Relaxed structures: VNi

In VNi, one V atom in 16 (10-fold site) was replaced by Ti, Nb or Ta. All runs used one cell of 32 atoms, in which the atoms and the lattice relaxed.

VNi (Pnma), relaxed in HSEsol:
{"group": "Pnma", "cell": {"a": 9.4, "b": 3.878, "c": 4.97}, "sites": [["Ni", "4c", 0.0779, 0.25, 0.6035], ["Ni", "4c", 0.1949, 0.75, 0.8358], ["V", "4c", 0.0512, 0.25, 0.1001], ["V", "4c", 0.1763, 0.75, 0.3385]]}

Ti substituting for V (10-fold site) in VNi (Pnma), 1 in 16, relaxed in r2SCAN:
32
Lattice="-0.0094 3.9492 5.0018 -0.0094 -3.9492 5.0018 9.582 0 -0.0178" pbc="T T T"
V 1.704 -0.983 1.711
Ni 2.942 0.987 1.72
Ni 8.831 -0.986 1.953
V 5.297 0.987 1.962
V 4.311 -1.019 2.998
Ni 0.72 0.987 3.032
Ni 6.644 -0.989 3.259
V 7.88 0.987 3.266
V 3.088 -2.962 4.235
Ni 1.808 -1.031 4.207
Ni 1.808 3.005 4.207
Ti 3.06 0.987 4.269
Ni 5.582 0.987 4.434
Ni 5.548 -2.962 4.453
V 9.054 -0.986 4.471
V 9.054 2.96 4.471
V 0.491 -2.962 5.525
Ni 4.029 -1.014 5.528
V 0.478 0.987 5.529
Ni 4.029 2.989 5.528
Ni 7.722 -2.962 5.777
V 6.478 -0.984 5.76
Ni 7.725 0.987 5.78
V 6.478 2.958 5.76
V 1.694 -0.992 6.713
Ni 2.929 0.987 6.76
V 5.295 0.987 6.95
Ni 8.822 -0.988 6.954
V 4.302 -0.955 8
Ni 0.71 0.987 8.023
Ni 6.634 -0.986 8.261
V 7.869 0.987 8.277

Ti substituting for V (10-fold site) in VNi (Pnma), 1 in 16, relaxed in PBEsol:
32
Lattice="-0.0112 3.9284 4.9859 -0.0112 -3.9284 4.9859 9.537 0 -0.0214" pbc="T T T"
V 1.683 -0.978 1.705
Ni 2.928 0.982 1.716
Ni 8.783 -0.981 1.943
V 5.279 0.982 1.953
V 4.28 -1.015 2.988
Ni 0.721 0.982 3.023
Ni 6.61 -0.984 3.243
V 7.852 0.982 3.256
V 3.084 -2.946 4.212
Ni 1.798 -1.021 4.199
Ti 3.056 0.982 4.244
Ni 1.798 2.985 4.199
Ni 5.526 -2.946 4.434
Ni 5.559 0.982 4.415
V 9 -0.98 4.454
V 9 2.944 4.454
V 0.495 -2.946 5.507
Ni 4.001 -1.011 5.513
V 0.482 0.982 5.511
Ni 4.001 2.975 5.513
V 6.433 -0.978 5.743
V 6.433 2.942 5.743
Ni 7.685 -2.946 5.753
Ni 7.688 0.982 5.757
V 1.672 -0.986 6.691
Ni 2.915 0.982 6.733
Ni 8.772 -0.983 6.928
V 5.276 0.982 6.925
V 4.269 -0.949 7.974
Ni 0.713 0.982 8
Ni 6.599 -0.981 8.229
V 7.841 0.982 8.25

Ti substituting for V (10-fold site) in VNi (Pnma), 1 in 16, relaxed in HSE06:
32
Lattice="-0.0103 3.9311 5.0111 -0.0103 -3.9311 5.0111 9.5258 0 -0.0197" pbc="T T T"
V 1.689 -0.975 1.702
Ni 2.911 0.983 1.681
Ni 8.781 -0.982 1.967
V 5.254 0.983 1.986
V 4.302 -1.017 2.977
Ni 0.714 0.983 3.027
Ni 6.619 -0.985 3.304
V 7.841 0.983 3.291
V 3.078 -2.948 4.201
Ni 1.81 -1.032 4.19
Ti 3.039 0.983 4.244
Ni 1.81 2.998 4.19
Ni 5.504 -2.948 4.475
V 9.015 -0.981 4.498
Ni 5.538 0.983 4.455
V 9.015 2.946 4.498
V 0.471 -2.948 5.518
Ni 4.012 -1.003 5.516
V 0.454 0.983 5.521
Ni 4.012 2.968 5.516
Ni 7.662 -2.948 5.813
V 6.433 -0.983 5.806
Ni 7.66 0.983 5.818
V 6.433 2.949 5.806
V 1.679 -0.99 6.713
Ni 2.896 0.983 6.73
Ni 8.771 -0.984 6.978
V 5.25 0.983 6.981
V 4.292 -0.949 7.988
Ni 0.698 0.983 8.024
Ni 6.609 -0.98 8.315
V 7.827 0.983 8.311

Nb substituting for V (10-fold site) in VNi (Pnma), 1 in 16, relaxed in r2SCAN:
32
Lattice="-0.0134 3.9621 5.0136 -0.0134 -3.9621 5.0136 9.5957 0 -0.0256" pbc="T T T"
V 1.697 -0.993 1.736
Ni 2.932 0.991 1.684
Ni 8.841 -0.99 1.953
V 5.306 0.991 1.966
V 4.317 -1.026 2.995
Ni 0.723 0.991 3.032
Ni 6.656 -0.997 3.257
V 7.889 0.991 3.266
V 3.099 -2.972 4.217
Ni 1.795 -1.062 4.233
Nb 3.078 0.991 4.242
Ni 1.795 3.043 4.233
Ni 5.617 0.991 4.444
Ni 5.551 -2.972 4.456
V 9.058 -0.988 4.475
V 9.058 2.969 4.475
V 0.472 -2.972 5.546
Ni 4.04 -1.029 5.541
V 0.471 0.991 5.544
Ni 4.04 3.01 5.541
Ni 7.724 -2.972 5.786
V 6.492 -0.992 5.765
Ni 7.732 0.991 5.796
V 6.492 2.973 5.765
V 1.684 -0.988 6.75
Ni 2.919 0.991 6.777
Ni 8.827 -0.991 6.966
V 5.291 0.991 6.961
V 4.303 -0.955 8.008
Ni 0.692 0.991 8.047
Ni 6.642 -0.984 8.27
V 7.87 0.991 8.296

Nb substituting for V (10-fold site) in VNi (Pnma), 1 in 16, relaxed in PBEsol:
32
Lattice="-0.0146 3.941 4.9963 -0.0146 -3.941 4.9963 9.5511 0 -0.0278" pbc="T T T"
V 1.677 -0.989 1.727
Ni 2.917 0.985 1.682
Ni 8.794 -0.985 1.942
V 5.287 0.985 1.958
V 4.287 -1.022 2.986
Ni 0.726 0.985 3.024
Ni 6.624 -0.992 3.239
V 7.862 0.985 3.255
V 3.097 -2.956 4.199
Ni 1.785 -1.054 4.222
Nb 3.075 0.985 4.223
Ni 1.785 3.025 4.222
Ni 5.532 -2.956 4.436
Ni 5.599 0.985 4.423
V 9.005 -0.982 4.458
V 9.005 2.952 4.458
V 0.477 -2.956 5.526
Ni 4.011 -1.026 5.527
V 0.478 0.985 5.524
Ni 4.011 2.997 5.527
V 6.446 -0.985 5.745
V 6.446 2.956 5.745
Ni 7.687 -2.956 5.762
Ni 7.697 0.985 5.772
V 1.663 -0.982 6.723
Ni 2.906 0.985 6.753
Ni 8.779 -0.985 6.938
V 5.274 0.985 6.935
V 4.273 -0.948 7.982
Ni 0.696 0.985 8.021
Ni 6.609 -0.979 8.235
V 7.844 0.985 8.269

Nb substituting for V (10-fold site) in VNi (Pnma), 1 in 16, relaxed in HSE06:
32
Lattice="-0.0123 3.94 5.0301 -0.0123 -3.94 5.0301 9.5294 0 -0.0237" pbc="T T T"
V 1.677 -0.984 1.712
Ni 2.897 0.985 1.651
Ni 8.783 -0.981 1.975
V 5.259 0.985 1.996
V 4.302 -1.018 2.978
Ni 0.72 0.985 3.028
Ni 6.626 -0.993 3.317
V 7.844 0.985 3.306
V 3.09 -2.955 4.199
Ni 1.803 -1.063 4.205
Nb 3.058 0.985 4.232
Ni 1.803 3.033 4.205
Ni 5.5 -2.955 4.488
V 9.014 -0.982 4.513
Ni 5.566 0.985 4.481
V 9.014 2.952 4.513
V 0.456 -2.955 5.543
Ni 4.021 -1.012 5.539
V 0.451 0.985 5.541
Ni 4.021 2.982 5.539
Ni 7.654 -2.955 5.836
V 6.443 -0.989 5.829
V 6.443 2.959 5.829
Ni 7.659 0.985 5.852
V 1.665 -0.986 6.742
Ni 2.883 0.985 6.762
Ni 8.771 -0.989 7.005
V 5.241 0.985 7.01
V 4.29 -0.952 8.008
Ni 0.68 0.985 8.054
Ni 6.614 -0.977 8.347
V 7.827 0.985 8.349

Ta substituting for V (10-fold site) in VNi (Pnma), 1 in 16, relaxed in r2SCAN:
32
Lattice="-0.0165 3.9634 5.0114 -0.0165 -3.9634 5.0114 9.5988 0 -0.0315" pbc="T T T"
V 1.697 -0.991 1.728
Ni 2.936 0.991 1.698
Ni 8.842 -0.99 1.946
V 5.303 0.991 1.962
V 4.321 -1.034 2.989
Ni 0.725 0.991 3.038
Ni 6.658 -0.996 3.251
V 7.89 0.991 3.254
V 3.098 -2.973 4.224
Ni 1.792 -1.066 4.225
Ni 1.792 3.048 4.225
Ta 3.073 0.991 4.253
Ni 5.552 -2.973 4.45
Ni 5.61 0.991 4.435
V 9.058 -0.989 4.468
V 9.058 2.971 4.468
V 0.471 -2.973 5.545
Ni 4.033 -1.027 5.535
V 0.466 0.991 5.542
Ni 4.033 3.008 5.535
Ni 7.723 -2.973 5.776
V 6.489 -0.992 5.761
Ni 7.729 0.991 5.784
V 6.489 2.974 5.761
V 1.68 -0.991 6.74
Ni 2.914 0.991 6.775
Ni 8.826 -0.992 6.957
V 5.291 0.991 6.951
V 4.305 -0.947 8
Ni 0.686 0.991 8.042
Ni 6.641 -0.985 8.263
V 7.868 0.991 8.282

Ta substituting for V (10-fold site) in VNi (Pnma), 1 in 16, relaxed in PBEsol:
32
Lattice="-0.0181 3.9428 4.9945 -0.0181 -3.9428 4.9945 9.5541 0 -0.0346" pbc="T T T"
V 1.677 -0.987 1.718
Ni 2.921 0.986 1.694
Ni 8.796 -0.986 1.935
V 5.285 0.986 1.954
V 4.292 -1.032 2.979
Ni 0.727 0.986 3.027
Ni 6.625 -0.991 3.235
V 7.863 0.986 3.243
V 3.095 -2.957 4.205
Ni 1.78 -1.059 4.213
Ta 3.068 0.986 4.233
Ni 1.78 3.031 4.213
Ni 5.531 -2.957 4.431
Ni 5.592 0.986 4.414
V 9.005 -0.983 4.451
V 9.005 2.954 4.451
V 0.475 -2.957 5.525
Ni 4.005 -1.025 5.52
V 0.472 0.986 5.522
Ni 4.005 2.997 5.52
V 6.444 -0.986 5.743
V 6.444 2.957 5.743
Ni 7.685 -2.957 5.752
Ni 7.694 0.986 5.76
V 1.659 -0.984 6.713
Ni 2.902 0.986 6.751
Ni 8.778 -0.986 6.93
V 5.274 0.986 6.925
V 4.274 -0.94 7.973
Ni 0.687 0.986 8.015
Ni 6.607 -0.981 8.23
V 7.84 0.986 8.255

Ta substituting for V (10-fold site) in VNi (Pnma), 1 in 16, relaxed in HSE06:
32
Lattice="-0.0124 3.9425 5.0276 -0.0124 -3.9425 5.0276 9.5334 0 -0.024" pbc="T T T"
V 1.68 -0.982 1.708
Ni 2.903 0.986 1.662
Ni 8.788 -0.981 1.973
V 5.259 0.986 1.996
V 4.311 -1.027 2.973
Ni 0.723 0.986 3.031
Ni 6.632 -0.994 3.317
V 7.848 0.986 3.3
V 3.09 -2.957 4.201
Ni 1.798 -1.07 4.201
Ta 3.054 0.986 4.239
Ni 1.798 3.041 4.201
Ni 5.502 -2.957 4.487
V 9.016 -0.983 4.511
Ni 5.566 0.986 4.475
V 9.016 2.954 4.511
V 0.458 -2.957 5.543
Ni 4.019 -1.011 5.531
V 0.447 0.986 5.539
Ni 4.019 2.982 5.531
Ni 7.658 -2.957 5.833
V 6.446 -0.991 5.83
Ni 7.66 0.986 5.847
V 6.446 2.962 5.83
V 1.668 -0.99 6.735
Ni 2.884 0.986 6.757
Ni 8.776 -0.99 7.001
V 5.247 0.986 7.001
V 4.298 -0.944 8
Ni 0.678 0.986 8.049
Ni 6.619 -0.977 8.345
V 7.83 0.986 8.343

Ta substituting for V (10-fold site) in VNi (Pnma), 1 in 16, relaxed in HSEsol:
32
Lattice="-0.0145 3.9034 4.9828 -0.0145 -3.9034 4.9828 9.4492 0 -0.028" pbc="T T T"
Ni 2.874 0.976 1.642
V 1.661 -0.973 1.7
Ni 8.707 -0.972 1.953
V 5.212 0.976 1.972
V 4.27 -1.019 2.945
Ni 0.716 0.976 3.006
Ni 6.571 -0.984 3.279
V 7.779 0.976 3.267
V 3.065 -2.928 4.158
Ni 1.782 -1.061 4.169
Ta 3.028 0.976 4.196
Ni 1.782 3.012 4.169
Ni 5.455 -2.928 4.442
Ni 5.519 0.976 4.43
V 8.934 -0.973 4.466
V 8.934 2.925 4.466
V 0.451 -2.928 5.497
Ni 3.98 -1.003 5.482
V 0.441 0.976 5.493
Ni 3.98 2.955 5.482
Ni 7.587 -2.928 5.779
V 6.384 -0.981 5.768
Ni 7.591 0.976 5.792
V 6.384 2.932 5.768
V 1.646 -0.979 6.683
Ni 2.855 0.976 6.693
Ni 8.693 -0.98 6.935
V 5.198 0.976 6.933
V 4.256 -0.933 7.927
Ni 0.671 0.976 7.979
Ni 6.557 -0.968 8.262
V 7.759 0.976 8.267
